Relaxed structures: Ti3Mn2Pd

In Ti3Mn2Pd, every Ti atom was replaced by Sc, Nb or Ta. Each began in the structure of Ti3Mn2Pd, and the atoms and the lattice relaxed within its symmetry.

Ti3Mn2Pd (P4/mmm), relaxed in PBEsol (Quantum ESPRESSO):
{"group": "P4/mmm", "cell": {"a": 2.984, "c": 9.086}, "sites": [["Mn", "2h", 0.5, 0.5, 0.1662], ["Pd", "1d", 0.5, 0.5, 0.5], ["Ti", "1a", 0, 0, 0], ["Ti", "2g", 0, 0, 0.3116]]}

Sc3Mn2Pd (P4/mmm), held on the lattice of Ti3Mn2Pd, spin-polarized, relaxed in PBEsol (Quantum ESPRESSO):
{"group": "P4/mmm", "cell": {"a": 2.984, "c": 9.086}, "sites": [["Mn", "2h", 0.5, 0.5, 0.1601], ["Pd", "1d", 0.5, 0.5, 0.5], ["Sc", "1a", 0, 0, 0], ["Sc", "2g", 0, 0, 0.3201]]}
